Relaxed structures: Ag19AuSn8

A second Au atom was put on Ag sites at different distances from the first, in Au-doped Ag5Sn2. All runs used one cell of 28 atoms, in which the atoms and the lattice relaxed.

Ag19AuSn8 (P1), relaxed in r2SCAN:
28
Lattice="-6.7763 -2.6131 -0.02 0.5454 5.1933 -7.6765 0.5292 -5.2175 -7.6941" pbc="T T T"
Ag -1.899 -1.737 -13.951
Ag 0.934 -0.863 -13.46
Ag -3.945 -1.798 -11.806
Ag -1.25 -0.835 -11.271
Sn -4.907 -4.361 -10.752
Sn -4.905 0.907 -10.707
Ag -2.174 -3.502 -10.118
Ag -2.141 1.693 -10.096
Ag 0.667 0.819 -9.597
Ag -3.273 -0.898 -9.121
Sn -0.52 -1.731 -8.516
Sn -0.503 3.471 -8.497
Ag -4.202 -3.435 -7.991
Ag -4.195 1.76 -7.949
Ag -1.521 -4.409 -7.436
Ag -1.506 0.799 -7.412
Sn -5.176 -6.1 -6.897
Sn -5.173 -0.924 -6.852
Ag -2.419 -1.741 -6.269
Ag 0.386 -0.867 -5.774
Ag -3.53 -4.325 -5.292
Ag -3.53 0.889 -5.28
Sn -0.753 -3.511 -4.668
Sn -0.777 1.699 -4.661
Au -4.482 -1.806 -4.132
Ag -1.783 -0.825 -3.582
Ag 0.11 0.842 -1.899
Ag -3.802 -0.908 -1.441

Ag19AuSn8 (P1), relaxed in PBEsol:
28
Lattice="-6.6783 -2.586 -0.0006 0.5579 5.1429 -7.5991 0.5419 -5.1596 -7.6115" pbc="T T T"
Ag -1.829 -1.714 -13.801
Ag 0.955 -0.86 -13.317
Ag -3.855 -1.763 -11.678
Ag -1.191 -0.836 -11.142
Sn -4.809 -4.283 -10.62
Sn -4.809 0.905 -10.589
Ag -2.106 -3.464 -10.003
Ag -2.083 1.679 -9.987
Ag 0.686 0.832 -9.502
Ag -3.204 -0.889 -9.015
Sn -0.488 -1.689 -8.418
Sn -0.476 3.459 -8.404
Ag -4.124 -3.411 -7.893
Ag -4.117 1.733 -7.863
Ag -1.472 -4.344 -7.343
Ag -1.457 0.809 -7.325
Sn -5.089 -6.057 -6.809
Sn -5.083 -0.923 -6.783
Ag -2.367 -1.716 -6.2
Ag 0.4 -0.866 -5.711
Ag -3.476 -4.281 -5.222
Ag -3.472 0.879 -5.212
Sn -0.747 -3.486 -4.611
Sn -0.754 1.667 -4.603
Au -4.409 -1.768 -4.079
Ag -1.741 -0.828 -3.534
Ag 0.123 0.844 -1.884
Ag -3.751 -0.895 -1.41

Ag9AuSn4 (P-1), close pair, relaxed in r2SCAN:
{"group": "P-1", "cell": {"a": 7.274, "b": 9.283, "c": 9.301, "alpha": 112.04, "beta": 98.72, "gamma": 104.56}, "sites": [["Ag", "2i", 0.0003, 0.954, 0.7063], ["Ag", "2i", 0.0007, 0.4563, 0.2113], ["Ag", "2i", 0.2982, 0.9779, 0.5113], ["Ag", "2i", 0.299, 0.8871, 0.921], ["Ag", "2i", 0.2998, 0.3848, 0.4212], ["Ag", "2i", 0.4219, 0.1759, 0.8624], ["Ag", "2i", 0.4223, 0.5977, 0.784], ["Ag", "2i", 0.4234, 0.098, 0.2831], ["Ag", "2i", 0.4264, 0.6786, 0.3643], ["Au", "2i", 0.2945, 0.4784, 0.0141], ["Sn", "2i", 0.1611, 0.2577, 0.6543], ["Sn", "2i", 0.1642, 0.183, 0.0726], ["Sn", "2i", 0.1644, 0.7557, 0.1471], ["Sn", "2i", 0.1658, 0.6794, 0.5724]]}

Ag9AuSn4 (P-1), close pair, relaxed in PBEsol:
{"group": "P-1", "cell": {"a": 7.163, "b": 9.199, "c": 9.214, "alpha": 112.02, "beta": 98.46, "gamma": 104.98}, "sites": [["Ag", "2i", 0.0759, 0.3219, 0.6365], ["Ag", "2i", 0.0775, 0.9024, 0.7169], ["Ag", "2i", 0.0783, 0.824, 0.1378], ["Ag", "2i", 0.0783, 0.4021, 0.2168], ["Ag", "2i", 0.2012, 0.6145, 0.5774], ["Ag", "2i", 0.2022, 0.1129, 0.0777], ["Ag", "2i", 0.2026, 0.0242, 0.4893], ["Ag", "2i", 0.4992, 0.5426, 0.7885], ["Ag", "2i", 0.4999, 0.0437, 0.2923], ["Au", "2i", 0.2052, 0.5241, 0.988], ["Sn", "2i", 0.335, 0.3189, 0.4254], ["Sn", "2i", 0.3357, 0.8172, 0.9249], ["Sn", "2i", 0.3371, 0.2465, 0.8533], ["Sn", "2i", 0.3377, 0.7446, 0.3485]]}

Ag9AuSn4 (P1), middle pair, relaxed in r2SCAN:
28
Lattice="-6.788 -2.6072 -0.0197 0.5473 5.1798 -7.6789 0.5322 -5.2101 -7.7005" pbc="T T T"
Ag -1.885 -1.739 -13.948
Ag 0.916 -0.869 -13.447
Ag -3.955 -1.787 -11.799
Ag -1.253 -0.84 -11.272
Sn -4.91 -4.353 -10.757
Sn -4.901 0.919 -10.684
Ag -2.174 -3.497 -10.13
Ag -2.132 1.696 -10.109
Ag 0.666 0.814 -9.601
Ag -3.261 -0.919 -9.13
Sn -0.504 -1.732 -8.514
Sn -0.486 3.476 -8.502
Ag -4.218 -3.449 -7.99
Au -4.221 1.754 -7.963
Ag -1.532 -4.401 -7.442
Ag -1.527 0.796 -7.422
Sn -5.177 -6.133 -6.89
Sn -5.16 -0.908 -6.882
Ag -2.424 -1.752 -6.276
Ag 0.376 -0.867 -5.78
Ag -3.539 -4.331 -5.292
Ag -3.532 0.898 -5.275
Sn -0.754 -3.499 -4.67
Sn -0.752 1.682 -4.67
Au -4.495 -1.802 -4.157
Ag -1.796 -0.824 -3.588
Ag 0.095 0.862 -1.909
Ag -3.809 -0.906 -1.449

Ag9AuSn4 (P1), middle pair, relaxed in PBEsol:
28
Lattice="-6.678 -2.584 0.0036 0.5632 5.1375 -7.609 0.5467 -5.1559 -7.6227" pbc="T T T"
Ag -1.809 -1.712 -13.812
Ag 0.951 -0.867 -13.32
Ag -3.851 -1.755 -11.682
Ag -1.187 -0.837 -11.152
Sn -4.8 -4.276 -10.631
Sn -4.797 0.917 -10.589
Ag -2.098 -3.461 -10.019
Ag -2.069 1.684 -10.004
Ag 0.69 0.833 -9.513
Ag -3.189 -0.904 -9.027
Sn -0.472 -1.688 -8.425
Sn -0.457 3.466 -8.413
Ag -4.125 -3.423 -7.899
Au -4.129 1.727 -7.88
Ag -1.473 -4.34 -7.352
Ag -1.464 0.809 -7.338
Sn -5.083 -6.082 -6.806
Sn -5.064 -0.92 -6.805
Ag -2.361 -1.723 -6.206
Ag 0.395 -0.865 -5.721
Ag -3.476 -4.285 -5.225
Ag -3.466 0.885 -5.213
Sn -0.743 -3.483 -4.616
Sn -0.735 1.657 -4.613
Au -4.408 -1.762 -4.096
Ag -1.743 -0.828 -3.537
Ag 0.115 0.863 -1.893
Ag -3.751 -0.894 -1.415

Ag9AuSn4 (P1), far pair, relaxed in r2SCAN:
28
Lattice="-6.7871 -2.6046 -0.0192 0.5429 5.1875 -7.6775 0.534 -5.2082 -7.6921" pbc="T T T"
Ag -1.918 -1.708 -13.948
Ag 0.94 -0.857 -13.461
Ag -3.947 -1.79 -11.81
Ag -1.249 -0.837 -11.282
Sn -4.912 -4.354 -10.753
Sn -4.937 0.92 -10.698
Ag -2.171 -3.481 -10.122
Ag -2.15 1.682 -10.099
Ag -6.099 -1.777 -9.638
Ag -3.295 -0.895 -9.128
Sn -0.527 -1.683 -8.526
Sn -0.528 3.451 -8.472
Ag -4.2 -3.428 -7.989
Ag -4.187 1.763 -7.944
Ag -1.51 -4.382 -7.443
Au -1.489 0.797 -7.398
Sn -5.199 -6.088 -6.903
Sn -5.197 -0.933 -6.846
Ag -2.421 -1.738 -6.262
Ag 0.403 -0.888 -5.758
Ag -3.537 -4.318 -5.288
Ag -3.544 0.883 -5.272
Sn -0.758 -3.505 -4.669
Sn -0.789 1.691 -4.687
Au -4.473 -1.802 -4.13
Ag -1.776 -0.822 -3.559
Ag 0.122 0.843 -1.901
Ag -3.806 -0.892 -1.439

Ag9AuSn4 (P1), far pair, relaxed in PBEsol:
28
Lattice="-6.6816 -2.5808 0.0052 0.5616 5.1407 -7.6033 0.5507 -5.1543 -7.6133" pbc="T T T"
Ag -1.829 -1.692 -13.803
Ag 0.971 -0.858 -13.321
Ag -3.845 -1.757 -11.684
Ag -1.182 -0.837 -11.152
Sn -4.802 -4.276 -10.62
Sn -4.819 0.916 -10.584
Ag -2.094 -3.45 -10.007
Ag -2.08 1.672 -9.991
Ag -5.975 -1.742 -9.518
Ag -3.21 -0.887 -9.02
Sn -0.483 -1.654 -8.428
Sn -0.487 3.451 -8.39
Ag -4.113 -3.407 -7.891
Ag -4.104 1.734 -7.859
Ag -1.458 -4.326 -7.348
Au -1.436 0.811 -7.314
Sn -5.096 -6.049 -6.812
Sn -5.092 -0.931 -6.78
Ag -2.361 -1.715 -6.194
Ag 0.415 -0.883 -5.701
Ag -3.474 -4.277 -5.218
Ag -3.476 0.875 -5.204
Sn -0.745 -3.485 -4.613
Sn -0.757 1.662 -4.618
Au -4.4 -1.765 -4.08
Ag -1.735 -0.828 -3.517
Ag 0.132 0.844 -1.887
Ag -3.754 -0.885 -1.41
